Relaxed structures: NiCO3

In NiCO3, every Ni atom was replaced by Mg or Fe. Each began in the structure of NiCO3, and the atoms and the lattice relaxed within its symmetry.

FeCO3 (R-3c), spin-polarized, relaxed in PBEsol (SIESTA):
{"group": "R-3c", "cell": {"a": 4.683, "c": 14.763}, "sites": [["C", "6a", 0, 0, 0.25], ["Fe", "6b", 0, 0, 0], ["O", "18e", 0, 0.2786, 0.25]]}
